Relaxed structures: Ir5Cu

In Ir5Cu, every Cu atom was replaced by Ag or Au. Each began in the structure of Ir5Cu, and the atoms and the lattice relaxed within its symmetry.

Ir5Cu (P4/mmm), relaxed in LDA (GPAW):
{"group": "P4/mmm", "cell": {"a": 2.683, "c": 11.135}, "sites": [["Cu", "1d", 0.5, 0.5, 0.5], ["Ir", "1a", 0, 0, 0], ["Ir", "2g", 0, 0, 0.3383], ["Ir", "2h", 0.5, 0.5, 0.1724]]}

Ir5Cu (P4/mmm), relaxed in optPBE-vdW (VASP):
{"group": "P4/mmm", "cell": {"a": 2.747, "c": 11.433}, "sites": [["Cu", "1d", 0.5, 0.5, 0.5], ["Ir", "1a", 0, 0, 0], ["Ir", "2g", 0, 0, 0.3372], ["Ir", "2h", 0.5, 0.5, 0.1719]]}

Ir5Cu (P4/mmm), relaxed in LAK (VASP):
{"group": "P4/mmm", "cell": {"a": 2.739, "c": 11.43}, "sites": [["Cu", "1d", 0.5, 0.5, 0.5], ["Ir", "1a", 0, 0, 0], ["Ir", "2g", 0, 0, 0.3357], ["Ir", "2h", 0.5, 0.5, 0.1718]]}

Ir5Ag (P4/mmm), relaxed in PBEsol (VASP):
{"group": "P4/mmm", "cell": {"a": 2.718, "c": 11.777}, "sites": [["Ag", "1d", 0.5, 0.5, 0.5], ["Ir", "1a", 0, 0, 0], ["Ir", "2g", 0, 0, 0.3198], ["Ir", "2h", 0.5, 0.5, 0.1644]]}

Ir5Ag (P4/mmm), relaxed in LDA (GPAW):
{"group": "P4/mmm", "cell": {"a": 2.696, "c": 11.668}, "sites": [["Ag", "1d", 0.5, 0.5, 0.5], ["Ir", "1a", 0, 0, 0], ["Ir", "2g", 0, 0, 0.3202], ["Ir", "2h", 0.5, 0.5, 0.1646]]}

Ir5Ag (P4/mmm), relaxed in optPBE-vdW (VASP):
{"group": "P4/mmm", "cell": {"a": 2.76, "c": 12.012}, "sites": [["Ag", "1d", 0.5, 0.5, 0.5], ["Ir", "1a", 0, 0, 0], ["Ir", "2g", 0, 0, 0.3182], ["Ir", "2h", 0.5, 0.5, 0.1637]]}

Ir5Ag (P4/mmm), relaxed in LAK (VASP):
{"group": "P4/mmm", "cell": {"a": 2.756, "c": 12.131}, "sites": [["Ag", "1d", 0.5, 0.5, 0.5], ["Ir", "1a", 0, 0, 0], ["Ir", "2g", 0, 0, 0.3132], ["Ir", "2h", 0.5, 0.5, 0.1621]]}

Ir5Au (P4/mmm), relaxed in PBEsol (VASP):
{"group": "P4/mmm", "cell": {"a": 2.73, "c": 11.72}, "sites": [["Au", "1d", 0.5, 0.5, 0.5], ["Ir", "1a", 0, 0, 0], ["Ir", "2g", 0, 0, 0.3207], ["Ir", "2h", 0.5, 0.5, 0.1644]]}

Ir5Au (P4/mmm), relaxed in LDA (GPAW):
{"group": "P4/mmm", "cell": {"a": 2.711, "c": 11.663}, "sites": [["Au", "1d", 0.5, 0.5, 0.5], ["Ir", "1a", 0, 0, 0], ["Ir", "2g", 0, 0, 0.3192], ["Ir", "2h", 0.5, 0.5, 0.164]]}

Ir5Au (P4/mmm), relaxed in optPBE-vdW (VASP):
{"group": "P4/mmm", "cell": {"a": 2.773, "c": 11.942}, "sites": [["Au", "1d", 0.5, 0.5, 0.5], ["Ir", "1a", 0, 0, 0], ["Ir", "2g", 0, 0, 0.3192], ["Ir", "2h", 0.5, 0.5, 0.1639]]}

Ir5Au (P4/mmm), relaxed in LAK (VASP):
{"group": "P4/mmm", "cell": {"a": 2.769, "c": 12.002}, "sites": [["Au", "1d", 0.5, 0.5, 0.5], ["Ir", "1a", 0, 0, 0], ["Ir", "2g", 0, 0, 0.3158], ["Ir", "2h", 0.5, 0.5, 0.1631]]}

Ir5Ag (P4/mmm), held on the lattice of Ir5Cu, relaxed in r2SCAN (VASP):
{"group": "P4/mmm", "cell": {"a": 2.719, "c": 11.289}, "sites": [["Ag", "1d", 0.5, 0.5, 0.5], ["Ir", "1a", 0, 0, 0], ["Ir", "2g", 0, 0, 0.3242], ["Ir", "2h", 0.5, 0.5, 0.1663]]}

Ir5Ag (P4/mmm), held on the lattice of Ir5Cu, relaxed in PBEsol (VASP):
{"group": "P4/mmm", "cell": {"a": 2.705, "c": 11.234}, "sites": [["Ag", "1d", 0.5, 0.5, 0.5], ["Ir", "1a", 0, 0, 0], ["Ir", "2g", 0, 0, 0.3251], ["Ir", "2h", 0.5, 0.5, 0.1665]]}

Ir5Ag (P4/mmm), held on the lattice of Ir5Cu, relaxed in LDA (GPAW):
{"group": "P4/mmm", "cell": {"a": 2.683, "c": 11.135}, "sites": [["Ag", "1d", 0.5, 0.5, 0.5], ["Ir", "1a", 0, 0, 0], ["Ir", "2g", 0, 0, 0.3252], ["Ir", "2h", 0.5, 0.5, 0.1666]]}

Ir5Ag (P4/mmm), held on the lattice of Ir5Cu, relaxed in optPBE-vdW (VASP):
{"group": "P4/mmm", "cell": {"a": 2.747, "c": 11.433}, "sites": [["Ag", "1d", 0.5, 0.5, 0.5], ["Ir", "1a", 0, 0, 0], ["Ir", "2g", 0, 0, 0.3239], ["Ir", "2h", 0.5, 0.5, 0.1661]]}

Ir5Ag (P4/mmm), held on the lattice of Ir5Cu, relaxed in LAK (VASP):
{"group": "P4/mmm", "cell": {"a": 2.739, "c": 11.43}, "sites": [["Ag", "1d", 0.5, 0.5, 0.5], ["Ir", "1a", 0, 0, 0], ["Ir", "2g", 0, 0, 0.3209], ["Ir", "2h", 0.5, 0.5, 0.1653]]}
